Relaxed structures: PtIn2

A uniaxial stress strained PtIn2 along [110]. Positive strain is tensile. The atoms and the rest of the lattice relaxed, so that the only stress is the imposed one.

PtIn2 (Fm-3m), relaxed in rVV10 (VASP):
{"group": "Fm-3m", "cell": {"a": 6.544}, "sites": [["In", "8c", 0.25, 0.25, 0.25], ["Pt", "4a", 0, 0, 0]]}

PtIn2 (Fm-3m), relaxed in SCAN+rVV10 (VASP):
{"group": "Fm-3m", "cell": {"a": 6.329}, "sites": [["In", "8c", 0.25, 0.25, 0.25], ["Pt", "4a", 0, 0, 0]]}

PtIn2 (Fm-3m), relaxed in HSE03+SOC (our DFT code):
{"group": "Fm-3m", "cell": {"a": 6.404}, "sites": [["In", "8c", 0.25, 0.25, 0.25], ["Pt", "4a", 0, 0, 0]]}

PtIn2 (Fm-3m), relaxed in WC (SIESTA):
{"group": "Fm-3m", "cell": {"a": 6.411}, "sites": [["In", "8c", 0.25, 0.25, 0.25], ["Pt", "4a", 0, 0, 0]]}

PtIn2 (Fm-3m), +0.75% uniaxial strain along [110], relaxed in r2SCAN (our DFT code):
{"group": "Immm", "cell": {"a": 4.518, "b": 4.564, "c": 6.389}, "sites": [["In", "4j", 0, 0.5, 0.2487], ["Pt", "2a", 0, 0, 0]]}

PtIn2 (Fm-3m), +0.75% uniaxial strain along [110], relaxed in PBEsol (our DFT code):
{"group": "Immm", "cell": {"a": 4.495, "b": 4.541, "c": 6.356}, "sites": [["In", "4j", 0, 0.5, 0.2486], ["Pt", "2a", 0, 0, 0]]}

PtIn2 (Fm-3m), +0.75% uniaxial strain along [110], relaxed in r2SCAN+SOC (our DFT code):
{"group": "Immm", "cell": {"a": 4.514, "b": 4.559, "c": 6.381}, "sites": [["In", "4j", 0, 0.5, 0.2486], ["Pt", "2a", 0, 0, 0]]}

PtIn2 (Fm-3m), +0.75% uniaxial strain along [110], relaxed in SCAN+rVV10 (VASP):
{"group": "Immm", "cell": {"a": 4.471, "b": 4.509, "c": 6.307}, "sites": [["In", "4j", 0, 0.5, 0.2493], ["Pt", "2a", 0, 0, 0]]}

PtIn2 (Fm-3m), +0.75% uniaxial strain along [110], relaxed in HSE06 (our DFT code):
{"group": "Immm", "cell": {"a": 4.522, "b": 4.563, "c": 6.384}, "sites": [["In", "4j", 0, 0.5, 0.2491], ["Pt", "2a", 0, 0, 0]]}

PtIn2 (Fm-3m), +0.75% uniaxial strain along [110], relaxed in WC (SIESTA):
{"group": "Immm", "cell": {"a": 4.52, "b": 4.567, "c": 6.395}, "sites": [["In", "4j", 0, 0.5, 0.2486], ["Pt", "2a", 0, 0, 0]]}

PtIn2 (Fm-3m), +1.5% uniaxial strain along [110], relaxed in r2SCAN (our DFT code):
{"group": "Immm", "cell": {"a": 4.506, "b": 4.598, "c": 6.373}, "sites": [["In", "4j", 0, 0.5, 0.2474], ["Pt", "2a", 0, 0, 0]]}

PtIn2 (Fm-3m), +1.5% uniaxial strain along [110], relaxed in PBEsol (our DFT code):
{"group": "Immm", "cell": {"a": 4.483, "b": 4.575, "c": 6.341}, "sites": [["In", "4j", 0, 0.5, 0.2473], ["Pt", "2a", 0, 0, 0]]}

PtIn2 (Fm-3m), +1.5% uniaxial strain along [110], relaxed in r2SCAN+SOC (our DFT code):
{"group": "Immm", "cell": {"a": 4.503, "b": 4.593, "c": 6.363}, "sites": [["In", "4j", 0, 0.5, 0.2474], ["Pt", "2a", 0, 0, 0]]}

PtIn2 (Fm-3m), +1.5% uniaxial strain along [110], relaxed in SCAN+rVV10 (VASP):
{"group": "Immm", "cell": {"a": 4.468, "b": 4.543, "c": 6.287}, "sites": [["In", "4j", 0, 0.5, 0.2491], ["Pt", "2a", 0, 0, 0]]}

PtIn2 (Fm-3m), +1.5% uniaxial strain along [110], relaxed in HSE06 (our DFT code):
{"group": "Immm", "cell": {"a": 4.517, "b": 4.597, "c": 6.364}, "sites": [["In", "4j", 0, 0.5, 0.2482], ["Pt", "2a", 0, 0, 0]]}

PtIn2 (Fm-3m), +2.25% uniaxial strain along [110], relaxed in r2SCAN (our DFT code):
{"group": "Immm", "cell": {"a": 4.492, "b": 4.632, "c": 6.36}, "sites": [["In", "4j", 0, 0.5, 0.2462], ["Pt", "2a", 0, 0, 0]]}

PtIn2 (Fm-3m), +2.25% uniaxial strain along [110], relaxed in PBEsol (our DFT code):
{"group": "Immm", "cell": {"a": 4.469, "b": 4.608, "c": 6.327}, "sites": [["In", "4j", 0, 0.5, 0.2461], ["Pt", "2a", 0, 0, 0]]}

PtIn2 (Fm-3m), +2.25% uniaxial strain along [110], relaxed in rVV10 (VASP):
{"group": "Immm", "cell": {"a": 4.591, "b": 4.732, "c": 6.498}, "sites": [["In", "4j", 0, 0.5, 0.2464], ["Pt", "2a", 0, 0, 0]]}

PtIn2 (Fm-3m), +2.25% uniaxial strain along [110], relaxed in r2SCAN+SOC (our DFT code):
{"group": "Immm", "cell": {"a": 4.493, "b": 4.627, "c": 6.347}, "sites": [["In", "4j", 0, 0.5, 0.2463], ["Pt", "2a", 0, 0, 0]]}

PtIn2 (Fm-3m), +2.25% uniaxial strain along [110], relaxed in SCAN+rVV10 (VASP):
{"group": "Immm", "cell": {"a": 4.465, "b": 4.576, "c": 6.266}, "sites": [["In", "4j", 0, 0.5, 0.2488], ["Pt", "2a", 0, 0, 0]]}

PtIn2 (Fm-3m), +2.25% uniaxial strain along [110], relaxed in HSE06 (our DFT code):
{"group": "Immm", "cell": {"a": 4.511, "b": 4.631, "c": 6.343}, "sites": [["In", "4j", 0, 0.5, 0.2473], ["Pt", "2a", 0, 0, 0]]}

PtIn2 (Fm-3m), +2.25% uniaxial strain along [110], relaxed in HSE03+SOC (our DFT code):
{"group": "Immm", "cell": {"a": 4.504, "b": 4.631, "c": 6.345}, "sites": [["In", "4j", 0, 0.5, 0.2469], ["Pt", "2a", 0, 0, 0]]}

PtIn2 (Fm-3m), +2.25% uniaxial strain along [110], relaxed in WC (SIESTA):
{"group": "Immm", "cell": {"a": 4.493, "b": 4.635, "c": 6.368}, "sites": [["In", "4j", 0, 0.5, 0.246], ["Pt", "2a", 0, 0, 0]]}

PtIn2 (Fm-3m), +2.25% uniaxial strain along [110], other dimensions held, relaxed in r2SCAN (our DFT code):
{"group": "Immm", "cell": {"a": 4.53, "b": 4.632, "c": 6.406}, "sites": [["In", "4j", 0, 0.5, 0.2473], ["Pt", "2a", 0, 0, 0]]}

PtIn2 (Fm-3m), +2.25% uniaxial strain along [110], other dimensions held, relaxed in PBEsol (our DFT code):
{"group": "Immm", "cell": {"a": 4.507, "b": 4.608, "c": 6.374}, "sites": [["In", "4j", 0, 0.5, 0.2472], ["Pt", "2a", 0, 0, 0]]}

PtIn2 (Fm-3m), +2.25% uniaxial strain along [110], other dimensions held, relaxed in r2SCAN+SOC (our DFT code):
{"group": "Immm", "cell": {"a": 4.525, "b": 4.627, "c": 6.4}, "sites": [["In", "4j", 0, 0.5, 0.2472], ["Pt", "2a", 0, 0, 0]]}

PtIn2 (Fm-3m), +2.25% uniaxial strain along [110], other dimensions held, relaxed in SCAN+rVV10 (VASP):
{"group": "Immm", "cell": {"a": 4.476, "b": 4.576, "c": 6.329}, "sites": [["In", "4j", 0, 0.5, 0.2484], ["Pt", "2a", 0, 0, 0]]}

PtIn2 (Fm-3m), +2.25% uniaxial strain along [110], other dimensions held, relaxed in HSE06 (our DFT code):
{"group": "Immm", "cell": {"a": 4.529, "b": 4.631, "c": 6.405}, "sites": [["In", "4j", 0, 0.5, 0.2478], ["Pt", "2a", 0, 0, 0]]}

PtIn2 (Fm-3m), +2.25% uniaxial strain along [110], other dimensions held, relaxed in WC (SIESTA):
{"group": "Immm", "cell": {"a": 4.533, "b": 4.635, "c": 6.411}, "sites": [["In", "4j", 0, 0.5, 0.2471], ["Pt", "2a", 0, 0, 0]]}
